Relaxed structures: MgSiO3

In MgSiO3, a fraction x of the Si atoms was replaced by Ge. Every composition used one cell of 10 atoms with 2 of these sites, and the atoms and the lattice relaxed.

Mg2SiGeO6 (Cm), relaxed in PBEsol (VASP):
{"group": "Cm", "cell": {"a": 10.892, "b": 2.876, "c": 6.39, "beta": 105.05}, "sites": [["Ge", "2a", 0.342, 0, 0.6712], ["Mg", "2a", 0.124, 0, 0.8301], ["Mg", "2a", 0.3838, 0.5, 0.1757], ["O", "2a", 0.0032, 0.5, 0.2275], ["O", "2a", 0.0048, 0.5, 0.7767], ["O", "2a", 0.1607, 0, 0.5193], ["O", "2a", 0.1984, 0, 0.1627], ["O", "2a", 0.2947, 0.5, 0.848], ["O", "2a", 0.331, 0.5, 0.4631], ["Si", "2a", 0.1575, 0.5, 0.3258]]}
